Relaxed structures: SnSi3C2Ge2

One point defect at a time was put into SnSi3C2Ge2: C vacancy; Ge-on-Si antisite (site 2 of 2); Si interstitial. The perfect cell has 32 atoms. Its lattice was held, and the atoms relaxed.

SnSi3C2Ge2 (Fmm2), relaxed in PBEsol:
{"group": "Fmm2", "cell": {"a": 6.315, "b": 7.801, "c": 10.593}, "sites": [["C", "8c", 0, 0.2132, 0.0051], ["Ge", "8d", 0.2144, 0, 0.7265], ["Si", "4a", 0, 0, 0.9228], ["Si", "8b", 0.25, 0.25, 0.0986], ["Sn", "4a", 0, 0, 0.4169]]}

A neutral C vacancy in SnSi3C2Ge2 (Fmm2), 32-atom cell, relaxed in r2SCAN (doubtful: the cells may differ in a second way, such as a distortion that only some of them made, so their differences needn't come from the stated change):
31
Lattice="7.6798 0 0 3.8399 6.4357 -5.3092 3.8399 6.4357 5.3092" pbc="T T T"
Si 11.546 6.57 -4.47
Sn 7.623 6.945 -4.226
Ge 7.721 4.768 -2.717
Ge 3.882 5.157 -2.519
Ge 11.519 7.866 -2.347
Ge 7.472 8.458 -2.003
Si 1.889 1.576 -1.238
Si 5.843 1.6 -1.211
Si 5.843 4.836 -1.211
Si 9.568 4.86 -1.238
Si 9.581 8.04 -0.958
Si 9.581 11.267 -0.958
Si 5.577 7.971 -0.656
Si 13.257 11.336 -0.656
C 2.12 3.218 -0.304
C 5.589 3.218 -0.292
C 1.714 0.085 -0.062
C 9.393 6.351 -0.062
C 6.005 0.167 -0.004
C 6.005 6.268 -0.004
C 9.975 9.654 -0.014
Si 3.856 3.218 0.521
Si 11.765 9.654 0.677
Si 7.706 6.302 0.839
Sn 7.716 3.218 0.9
Sn 7.797 9.654 0.913
Sn 3.783 5.927 1.083
Ge 11.561 8.103 2.592
Ge 7.722 7.714 2.79
Ge 7.679 5.005 2.962
Ge 3.632 4.414 3.307

A neutral C vacancy in SnSi3C2Ge2 (Fmm2), 32-atom cell, relaxed in PBEsol:
31
Lattice="7.8013 0 0 3.9006 6.3153 -5.2963 3.9006 6.3153 5.2963" pbc="T T T"
Si 3.939 6.37 -4.471
Sn 7.725 6.46 -4.346
Ge 7.802 4.462 -2.506
Ge 3.935 4.988 -2.446
Ge 11.757 7.688 -2.349
Ge 7.643 8.192 -2.262
Si 1.941 1.579 -1.132
Si 5.872 1.581 -1.062
Si 5.872 4.734 -1.062
Si 9.742 4.737 -1.132
Si 9.732 7.9 -1.084
Si 9.732 11.046 -1.084
Si 5.75 7.923 -0.733
Si 13.551 11.023 -0.733
C 2.22 3.158 -0.128
C 5.581 3.158 -0.088
C 9.495 6.297 -0.083
C 10.067 9.473 -0.082
C 6.164 0.07 -0.014
C 6.164 6.245 -0.014
Si 11.917 9.473 0.499
Si 3.889 3.158 0.756
Si 7.84 6.261 0.825
Sn 7.865 9.473 0.814
Sn 7.826 3.158 0.885
Sn 3.824 6.171 0.95
Ge 11.703 8.169 2.79
Ge 7.857 4.943 2.948
Ge 7.836 7.643 2.85
Ge 3.742 4.439 3.034
C 5.595 6.334 5.213

A neutral Ge-on-Si antisite (site 2 of 2) in SnSi3C2Ge2 (Fmm2), 32-atom cell, relaxed in r2SCAN (doubtful: the cells may differ in a second way, such as a distortion that only some of them made, so their differences needn't come from the stated change):
32
Lattice="7.6798 0 0 3.8399 6.4357 -5.3092 3.8399 6.4357 5.3092" pbc="T T T"
Sn 7.682 6.75 -4.375
Si 11.51 6.429 -4.32
Ge 3.773 4.817 -2.624
Ge 7.746 4.837 -2.624
Ge 11.522 8.012 -2.567
Ge 7.685 8.421 -2.254
Ge 5.76 4.827 -1.275
Si 9.6 4.827 -1.16
Si 1.821 1.58 -1.057
Si 5.852 1.568 -1.066
Si 5.668 8.086 -1.066
Si 9.698 8.073 -1.057
Si 9.6 11.263 -0.929
Si 13.44 11.263 -0.943
C 2.078 3.232 -0.12
C 5.605 3.192 -0.099
C 9.441 6.422 -0.12
C 5.915 6.461 -0.099
C 1.611 0.013 -0.001
C 9.909 9.641 -0.001
C 13.136 9.645 -0.016
Si 3.843 3.085 0.696
Si 7.677 6.568 0.696
Sn 7.677 9.339 0.934
Sn 7.659 3.503 1.008
Sn 3.861 6.151 1.008
Si 11.529 9.66 0.989
Ge 11.518 8.077 2.742
Ge 3.844 4.423 3.021
Ge 7.676 5.23 3.021
Ge 7.674 7.668 3.056
C 9.904 6.444 5.293

A neutral Ge-on-Si antisite (site 2 of 2) in SnSi3C2Ge2 (Fmm2), 32-atom cell, relaxed in PBEsol:
32
Lattice="7.8013 0 0 3.9006 6.3153 -5.2963 3.9006 6.3153 5.2963" pbc="T T T"
Sn 7.807 6.521 -4.466
Si 3.891 6.294 -4.399
Ge 7.875 4.686 -2.535
Ge 3.827 4.787 -2.535
Ge 11.701 7.759 -2.497
Ge 7.81 8.128 -2.265
Ge 5.851 4.736 -1.204
Si 5.93 1.561 -1.051
Si 9.752 4.736 -1.07
Si 5.772 7.912 -1.051
Si 1.864 1.574 -1.035
Si 9.838 7.899 -1.035
Si 9.752 11.052 -1.003
Si 13.652 11.052 -1.022
C 5.658 3.126 -0.035
C 2.152 3.162 -0.046
C 6.044 6.347 -0.035
C 9.549 6.311 -0.046
C 10.08 9.476 -0.03
C 13.331 9.481 -0.047
Si 3.906 3.03 0.751
Si 7.796 6.443 0.751
Sn 7.796 9.267 0.83
Si 11.712 9.495 0.897
Sn 7.775 3.331 0.966
Sn 3.927 6.142 0.966
Ge 11.703 8.029 2.799
Ge 3.906 4.35 2.949
Ge 7.796 5.123 2.949
Ge 7.792 7.66 3.032
C 10.073 6.308 5.249
C 5.522 6.312 5.266

A neutral Si interstitial in SnSi3C2Ge2 (Fmm2), 32-atom cell, relaxed in r2SCAN:
33
Lattice="7.6798 0 0 3.8399 6.4357 -5.3092 3.8399 6.4357 5.3092" pbc="T T T"
Si 10.686 6.792 -4.078
Sn 7.549 6.243 -4.027
Ge 7.747 8.332 -2.518
Ge 7.712 4.189 -2.417
Ge 3.826 5.273 -2.262
Ge 11.571 7.763 -2.09
Si 9.951 11.133 -1.323
Si 2.273 1.642 -1.188
Si 13.397 11.309 -1.09
Si 5.515 1.668 -1.039
Si 5.836 4.829 -1.023
Si 9.595 4.786 -0.997
Si 5.961 8.113 -1.005
Si 9.556 8.052 -1
C 5.403 3.283 -0.077
C 9.299 6.423 -0.051
C 6.136 6.455 -0.069
C 9.94 9.691 -0.128
C 13.287 9.723 -0.093
C 5.457 0.05 -0.014
C 2.264 3.155 -0.046
Sn 7.789 2.83 0.817
Si 11.603 9.426 0.761
Si 3.848 3.366 0.924
Sn 11.566 6.745 0.867
Sn 7.858 10.152 0.908
Si 7.723 6.42 0.962
Ge 7.885 4.712 2.541
Ge 7.784 8.149 2.516
Ge 3.894 4.9 2.859
Ge 11.537 7.83 3.357
C 6.21 6.36 4.943
Si 4.411 6.15 5.029

A neutral Si interstitial in SnSi3C2Ge2 (Fmm2), 32-atom cell, relaxed in PBEsol:
33
Lattice="7.8013 0 0 3.9006 6.3153 -5.2963 3.9006 6.3153 5.2963" pbc="T T T"
Sn 7.677 6.276 -3.976
Si 10.784 6.747 -3.99
Ge 7.836 4.157 -2.465
Ge 7.878 8.427 -2.495
Ge 3.899 5.207 -2.298
Ge 11.786 7.829 -2.086
Si 2.284 1.592 -1.219
Si 10.164 10.923 -1.21
Si 5.625 1.581 -1.076
Si 5.953 4.726 -1.106
Si 9.732 4.697 -1.09
Si 6.105 7.947 -0.971
Si 9.696 7.919 -1
Si 13.554 11.059 -0.957
C 5.473 3.199 -0.172
C 2.29 3.108 -0.125
C 6.273 6.287 -0.111
C 9.408 6.282 -0.12
Si 8.4 12.388 -0.128
C 5.543 0.046 0.037
C 10.108 9.479 -0.015
C 13.468 9.473 0.019
Sn 7.884 2.844 0.653
Sn 3.929 6.322 0.704
Si 3.897 3.446 0.752
Si 11.778 9.164 0.818
Si 7.851 6.226 0.889
Sn 8.003 9.872 0.923
Ge 7.908 7.88 2.522
Ge 8.036 4.562 2.595
Ge 3.961 4.858 3.133
Ge 11.72 7.611 3.206
C 6.3 6.266 5.009
